Relaxed structures: MgZn4S3Te2

A uniaxial stress strained MgZn4S3Te2 along [100]. Positive strain is tensile. Indices refer to the conventional cell of the ordered crystal (Imm2). On the tetragonal axes of the simpler crystal in which Zn and Mg aren't told apart, [100] is of the type <100>. The atoms and the rest of the lattice relaxed, so that the only stress is the imposed one.

MgZn4S3Te2 (Imm2), relaxed in r2SCAN:
{"group": "Imm2", "cell": {"a": 4.055, "b": 4.085, "c": 28.578}, "sites": [["Mg", "2b", 0, 0.5, 0.594], ["S", "2a", 0, 0, 0.3447], ["S", "2a", 0, 0, 0.5458], ["S", "2a", 0, 0, 0.7584], ["Te", "2a", 0, 0, 0.158], ["Te", "2a", 0, 0, 0.945], ["Zn", "2b", 0, 0.5, 0.0011], ["Zn", "2b", 0, 0.5, 0.2141], ["Zn", "2b", 0, 0.5, 0.3879], ["Zn", "2b", 0, 0.5, 0.801]]}

MgZn4S3Te2 (Imm2), -2% uniaxial strain along [100], relaxed in r2SCAN:
{"group": "Imm2", "cell": {"a": 3.974, "b": 4.083, "c": 28.915}, "sites": [["Mg", "2a", 0, 0, 0.5938], ["S", "2b", 0, 0.5, 0.3452], ["S", "2b", 0, 0.5, 0.5461], ["S", "2b", 0, 0.5, 0.7585], ["Te", "2b", 0, 0.5, 0.1582], ["Te", "2b", 0, 0.5, 0.9454], ["Zn", "2a", 0, 0, 0.0008], ["Zn", "2a", 0, 0, 0.2136], ["Zn", "2a", 0, 0, 0.3878], ["Zn", "2a", 0, 0, 0.8007]]}

MgZn4S3Te2 (Imm2), -2% uniaxial strain along [100], relaxed in PBEsol:
{"group": "Imm2", "cell": {"a": 3.941, "b": 4.057, "c": 28.799}, "sites": [["Mg", "2a", 0, 0, 0.5937], ["S", "2b", 0, 0.5, 0.3452], ["S", "2b", 0, 0.5, 0.5456], ["S", "2b", 0, 0.5, 0.7587], ["Te", "2b", 0, 0.5, 0.1587], ["Te", "2b", 0, 0.5, 0.9452], ["Zn", "2a", 0, 0, 0.0005], ["Zn", "2a", 0, 0, 0.2139], ["Zn", "2a", 0, 0, 0.3876], ["Zn", "2a", 0, 0, 0.8008]]}

MgZn4S3Te2 (Imm2), -1% uniaxial strain along [100], relaxed in r2SCAN:
{"group": "Imm2", "cell": {"a": 4.014, "b": 4.084, "c": 28.748}, "sites": [["Mg", "2a", 0, 0, 0.5939], ["S", "2b", 0, 0.5, 0.3449], ["S", "2b", 0, 0.5, 0.5459], ["S", "2b", 0, 0.5, 0.7584], ["Te", "2b", 0, 0.5, 0.1581], ["Te", "2b", 0, 0.5, 0.9452], ["Zn", "2a", 0, 0, 0.0009], ["Zn", "2a", 0, 0, 0.2139], ["Zn", "2a", 0, 0, 0.3879], ["Zn", "2a", 0, 0, 0.8009]]}

MgZn4S3Te2 (Imm2), -1% uniaxial strain along [100], relaxed in PBEsol:
{"group": "Imm2", "cell": {"a": 3.982, "b": 4.057, "c": 28.63}, "sites": [["Mg", "2a", 0, 0, 0.5938], ["S", "2b", 0, 0.5, 0.345], ["S", "2b", 0, 0.5, 0.5454], ["S", "2b", 0, 0.5, 0.7586], ["Te", "2b", 0, 0.5, 0.1586], ["Te", "2b", 0, 0.5, 0.945], ["Zn", "2a", 0, 0, 0.0007], ["Zn", "2a", 0, 0, 0.2142], ["Zn", "2a", 0, 0, 0.3877], ["Zn", "2a", 0, 0, 0.801]]}

MgZn4S3Te2 (Imm2), +1% uniaxial strain along [100], relaxed in r2SCAN:
{"group": "Imm2", "cell": {"a": 4.086, "b": 4.095, "c": 28.404}, "sites": [["Mg", "2a", 0, 0, 0.4059], ["S", "2b", 0, 0.5, 0.1555], ["S", "2b", 0, 0.5, 0.7416], ["S", "2b", 0, 0.5, 0.9544], ["Te", "2b", 0, 0.5, 0.3421], ["Te", "2b", 0, 0.5, 0.5553], ["Zn", "2a", 0, 0, 0.1988], ["Zn", "2a", 0, 0, 0.612], ["Zn", "2a", 0, 0, 0.7856], ["Zn", "2a", 0, 0, 0.9988]]}

MgZn4S3Te2 (Imm2), +1% uniaxial strain along [100], relaxed in PBEsol:
{"group": "Imm2", "cell": {"a": 4.059, "b": 4.062, "c": 28.284}, "sites": [["Mg", "2b", 0, 0.5, 0.406], ["S", "2a", 0, 0, 0.1555], ["S", "2a", 0, 0, 0.7415], ["S", "2a", 0, 0, 0.955], ["Te", "2a", 0, 0, 0.3416], ["Te", "2a", 0, 0, 0.5554], ["Zn", "2b", 0, 0.5, 0.1987], ["Zn", "2b", 0, 0.5, 0.6121], ["Zn", "2b", 0, 0.5, 0.7852], ["Zn", "2b", 0, 0.5, 0.999]]}

MgZn4S3Te2 (Imm2), +2% uniaxial strain along [100], relaxed in r2SCAN:
{"group": "Imm2", "cell": {"a": 4.087, "b": 4.136, "c": 28.227}, "sites": [["Mg", "2b", 0, 0.5, 0.4058], ["S", "2a", 0, 0, 0.1557], ["S", "2a", 0, 0, 0.7417], ["S", "2a", 0, 0, 0.9545], ["Te", "2a", 0, 0, 0.3422], ["Te", "2a", 0, 0, 0.5555], ["Zn", "2b", 0, 0.5, 0.1987], ["Zn", "2b", 0, 0.5, 0.6119], ["Zn", "2b", 0, 0.5, 0.7853], ["Zn", "2b", 0, 0.5, 0.9986]]}

MgZn4S3Te2 (Imm2), +2% uniaxial strain along [100], relaxed in PBEsol:
{"group": "Imm2", "cell": {"a": 4.059, "b": 4.102, "c": 28.105}, "sites": [["Mg", "2b", 0, 0.5, 0.4059], ["S", "2a", 0, 0, 0.1557], ["S", "2a", 0, 0, 0.7415], ["S", "2a", 0, 0, 0.9552], ["Te", "2a", 0, 0, 0.3417], ["Te", "2a", 0, 0, 0.5557], ["Zn", "2b", 0, 0.5, 0.1986], ["Zn", "2b", 0, 0.5, 0.612], ["Zn", "2b", 0, 0.5, 0.7849], ["Zn", "2b", 0, 0.5, 0.9988]]}

MgZn4S3Te2 (Imm2), +2% uniaxial strain along [100], other dimensions held, relaxed in r2SCAN:
{"group": "Imm2", "cell": {"a": 4.085, "b": 4.136, "c": 28.579}, "sites": [["Mg", "2a", 0, 0, 0.4057], ["S", "2b", 0, 0.5, 0.1556], ["S", "2b", 0, 0.5, 0.7418], ["S", "2b", 0, 0.5, 0.9546], ["Te", "2b", 0, 0.5, 0.3422], ["Te", "2b", 0, 0.5, 0.5554], ["Zn", "2a", 0, 0, 0.1987], ["Zn", "2a", 0, 0, 0.6118], ["Zn", "2a", 0, 0, 0.7855], ["Zn", "2a", 0, 0, 0.9987]]}

MgZn4S3Te2 (Imm2), +2% uniaxial strain along [100], other dimensions held, relaxed in PBEsol:
{"group": "Imm2", "cell": {"a": 4.058, "b": 4.102, "c": 28.458}, "sites": [["Mg", "2b", 0, 0.5, 0.4058], ["S", "2a", 0, 0, 0.1556], ["S", "2a", 0, 0, 0.7416], ["S", "2a", 0, 0, 0.9552], ["Te", "2a", 0, 0, 0.3417], ["Te", "2a", 0, 0, 0.5556], ["Zn", "2b", 0, 0.5, 0.1986], ["Zn", "2b", 0, 0.5, 0.6119], ["Zn", "2b", 0, 0.5, 0.7851], ["Zn", "2b", 0, 0.5, 0.999]]}
